Crystal record: LuScTe2 (P-3m1)

LuScTe2 was derived from ScSe (P63/mmc) by making a 4 + 4 superlattice of Sc and Lu (0001) planes, then replacing Se by Te.

We optimised the atoms and lattice with plane-wave PBEsol in GPAW, keeping the symmetry. We then ran the hybrid HSE06 (VASP) on the result. For comparison we relaxed it with the machine-learned potential PET-OMat-S and r2SCAN (VASP).

Computing times, on virtual CPUs of a shared Intel Xeon server
Method | k-points | One run
PBEsol (GPAW) | 9×9×1 | 6 min on 8 CPUs
r2SCAN (VASP) | 9×9×1 | not given
rMS-RPBEl (VASP) | 9×9×1 | not given
HSE06 (VASP) | 8×8×1 | not given
PET-OMat-S | n/a | under 1 s on 1 CPU
One run is the wall time to compute the 16-atom cell from scratch, at fixed geometry with those k-points, plus any analysis of its bands, orbitals and charges, which differs between methods. HSE06 (VASP) takes its exact exchange from every second k-point along each axis.

HSE06 tends to make a metal's bands too wide and its moments too large, so a GGA is often nearer to measurement. The density of states is a broadened average over interpolated bands, and can be 20% or more from the value at the Fermi level itself.

Property | Method and value
Formation energy (eV/atom) | PBEsol gives −1.191, PET-OMat-S gives −1.141
Volume per atom (Å³) | PBEsol gives 25.27, PET-OMat-S gives 26.63, r2SCAN gives 26.45
Bulk modulus (GPa) | PET-OMat-S gives 63
Density of states within 0.4 eV of E_F (states/eV per atom) | PBEsol gives 0.52, HSE06 gives 0.38, r2SCAN gives 0.55

It has no band gap in PBEsol, and the states at the Fermi level are mainly Sc d and Lu d. It has none in HSE06 either.

At 0 K, PET-OMat-S finds a vibration that is very soft or unstable.

data_LuScTe2
_symmetry_space_group_name_H-M 'P-3m1'
_symmetry_Int_Tables_number 164
_cell_length_a 4.071
_cell_length_b 4.071
_cell_length_c 28.164
_cell_angle_alpha 90
_cell_angle_beta 90
_cell_angle_gamma 120
loop_
_atom_site_label
_atom_site_fract_x
_atom_site_fract_y
_atom_site_fract_z
Lu1 0.6667 0.3333 0.3032
Sc1 0.3333 0.6667 0.1837
Sc2 0.3333 0.6667 0.0574
Lu2 0.6667 0.3333 0.4376
Te1 0 0 0
Te2 0 0 0.5
Te3 0 0 0.2411
Te4 0.6667 0.3333 0.1207
Te5 0.3333 0.6667 0.3705